Crystal record: YPb2 (Cmce)

The starting structure is that of LaSb2 (Cmce), with La replaced by Y and Sb replaced by Pb.

We optimised the atoms and lattice with plane-wave PBEsol in VASP, keeping the symmetry. For comparison we relaxed it with the machine-learned potential SevenNet-0.

Computing times, on virtual CPUs of a shared server
Method | k-points | One run
PBEsol (VASP) | 7×7×2 | 2.4 min on 6 CPUs
r2SCAN+rVV10 (VASP) | 7×7×2 | 8.2 min on 12 CPUs
SevenNet-0 | n/a | under 1 s on 1 CPU
One run is the wall time to compute the 12-atom cell from scratch, at fixed geometry with those k-points, plus any analysis of its bands, orbitals and charges, which differs between methods.

A machine-learned potential finds that this structure, once disturbed, distorts and gains at least 103 meV per atom. The density of states is a broadened average over interpolated bands, and can be 20% or more from the value at the Fermi level itself.

{"space_group": "Cmce (No. 64)", "abc_angstrom": [6.336, 6.385, 16.72], "angles": [90, 90, 90], "sites": [["Y", "8f", 0, 0.1431, 0.4031], ["Pb", "8f", 0, 0.1466, 0.079], ["Pb", "8e", 0.25, 0.3802, 0.25]]}

Method | Formation energy (eV/atom) | Volume per atom (Å³) | Density of states within 0.4 eV of E_F (states/eV per atom)
PBEsol | −0.347 | 28.18 | 0.67
SevenNet-0 | −0.358 | 29.67 | n/a

It has no band gap in PBEsol, and the states at the Fermi level are mainly Y d and Pb p.

At 0 K, SevenNet-0 finds a vibration that is very soft or unstable.